Relaxed structures: TaNbC2

Films of TaNbC2 with (11-20) faces were cut to different thicknesses. Each has the bulk's composition, and bare surfaces. The in-plane lattice was held at the bulk's, and all atoms relaxed.

The (11-20) surface of TaNbC2 (P-6m2), 4.7 Å film, relaxed in PBE (Quantum ESPRESSO):
12
Lattice="5.3543 0 0 0 5.3864 0 0 0 16.1116" pbc="T T F"
C 1.331 2.696 6.512
C 4.024 2.696 6.512
Nb 0 1.143 6.614
Ta 2.677 4.238 6.664
C 1.325 0.004 8.056
C 4.03 0.004 8.056
Ta 2.677 1.706 8.056
Nb 0 3.673 8.056
Ta 2.677 4.238 9.448
Nb 0 1.143 9.497
C 1.331 2.696 9.6
C 4.024 2.696 9.6

The (11-20) surface of TaNbC2 (P-6m2), 6.2 Å film, relaxed in PBE (Quantum ESPRESSO):
16
Lattice="5.3543 0 0 0 5.3864 0 0 0 17.6674" pbc="T T F"
Nb 0 1.157 6.578
C 1.327 2.696 6.577
C 4.027 2.696 6.577
Ta 2.677 4.248 6.674
Ta 2.677 1.698 8.028
C 1.334 5.384 7.992
C 4.021 5.384 7.992
Nb 0 3.669 8.07
Nb 0 0.975 9.597
Ta 2.677 4.392 9.639
C 1.334 2.691 9.676
C 4.021 2.691 9.676
Ta 2.677 1.555 10.993
C 1.327 0.003 11.09
C 4.027 0.003 11.09
Nb 0 3.85 11.089

The (11-20) surface of TaNbC2 (P-6m2), 7.8 Å film, relaxed in PBE (Quantum ESPRESSO):
20
Lattice="5.3543 0 0 0 5.3864 0 0 0 19.2232" pbc="T T F"
C 1.322 2.697 6.543
C 4.032 2.697 6.543
Nb 0 1.128 6.571
Ta 2.677 4.26 6.668
C 1.334 0.002 8.026
C 4.02 0.002 8.026
Ta 2.677 1.768 8.032
Nb 0 3.623 8.057
Nb 0 0.937 9.612
C 1.346 2.682 9.612
C 4.008 2.682 9.612
Ta 2.677 4.437 9.612
C 1.334 0.002 11.198
C 4.02 0.002 11.198
Ta 2.677 1.768 11.191
Nb 0 3.623 11.166
Ta 2.677 4.26 12.555
Nb 0 1.128 12.652
C 1.322 2.697 12.68
C 4.032 2.697 12.68

The (11-20) surface of TaNbC2 (P-6m2), 9.3 Å film, relaxed in PBE (Quantum ESPRESSO):
24
Lattice="5.3543 0 0 0 5.3864 0 0 0 20.779" pbc="T T F"
Nb 0 1.13 6.572
C 1.325 2.699 6.554
C 4.03 2.699 6.554
Ta 2.677 4.259 6.649
C 1.335 0.002 8.008
C 4.02 0.002 8.008
Ta 2.677 1.762 8.035
Nb 0 3.629 8.057
Nb 0 0.924 9.598
C 1.345 2.688 9.639
C 4.009 2.688 9.639
Ta 2.677 4.452 9.595
C 1.345 5.381 11.14
C 4.009 5.381 11.14
Ta 2.677 1.759 11.184
Nb 0 3.617 11.181
Nb 0 0.935 12.722
Ta 2.677 4.455 12.744
C 1.335 2.695 12.771
C 4.02 2.695 12.771
Ta 2.677 1.566 14.13
C 1.325 0.006 14.225
C 4.03 0.006 14.225
Nb 0 3.823 14.207
